Crystal record: NbFeGe (Ima2)

The starting structure is Materials Project mp-1190207.

Method
VASP relaxed the atoms and the lattice in PBE, with PBE PAW potentials (Fe_pv, Ge_d, Nb_pv), a 520 eV cutoff, Gaussian smearing of 0.1 eV and 5×5×5 k-points along the computed cell's own vectors. The spins are collinear and spin–orbit coupling is left out, so no moment has an orbital part. An atom's moment is the part within a sphere round it, so the atoms' moments needn't add up to the cell's. In a test, such moments on V to Ni lay typically 0.2 to 0.4 μB from measured ordered moments. In a test, a search of spin orders like the one below ended with antiparallel spins for three in four known antiferromagnets, and with parallel ones for seven in eight ferromagnets.

Computing times, on virtual CPUs of a shared Intel Xeon server
Method | k-points | Work | Runs | Total CPU time
PBE (VASP) | 5×5×5 | 1 cell of 18 atoms, relaxed | 7 | 12 h
A total includes any relaxation, mostly from another method's geometry, and further runs for band edges, spin states, other properties or references, whose cells and meshes can differ.

The PBE formation energy is against the pure elements, each relaxed by the same method, and has no fitted corrections. In a test on known compounds, such values lay typically 0.05 eV per atom from measured enthalpies, and over 0.18 in one case of ten. It doesn't show whether the crystal is stable against other compounds.

Structure
The crystal is orthorhombic (Ima2). Its 18-atom cell in POSCAR format:
NbFeGe
1.0
-3.5739 5.6134 3.2751
3.5739 -5.6134 3.2751
3.5739 5.6134 -3.2751
Fe Ge Nb
6 6 6
Direct
0.2522 0.4136 0.911
0.5026 0.3413 0.089
0.2522 0.8413 0.3387
0.5026 0.9136 0.6613
0.7497 0.2497 0.5
0.7497 0.7497 0
0.1715 0.5095 0.6719
0.8376 0.4995 0.3281
0.1715 0.9995 0.162
0.8376 0.0095 0.838
0.4702 0.2472 0.7231
0.5241 0.7472 0.2769
0.8967 0.4519 0.9448
0.5071 0.9519 0.0552
0.5074 0.477 0.5304
0.9466 0.977 0.4696
0.0882 0.8394 0.7489
0.0905 0.3394 0.2511

Spin moments in μB, in the same order of atoms:
PBE: 1.49 1.49 −1.49 −1.49 −1.80 1.80 0.00 0.00 0.00 0.00 0.00 0.00 0.00 0.00 0.00 0.00 0.00 0.00

Results
Net spin moment of the 18-atom cell: PBE gives 0.00 μB
Formation energy: PBE gives −0.353 eV/atom
Volume: PBE gives 14.60 Å³ per atom

In PBE the state given has antiparallel spins that cancel, and no gap or one of under 0.1 eV. Its spins started with sizes of 3 μB on Fe. The crystal was first relaxed from a start with parallel spins, and two other patterns of signs were then tried at that geometry. The lower lay 29 meV per atom of Fe below the first state, so it was relaxed in its turn and is the one given. The first had parallel spins, with a net moment of 7.50 μB for this cell. An order that wasn't tried may lie lower. The relaxation kept the symmetry of the atoms and their starting spins. Any distortions of under 0.02 Å were then averaged out.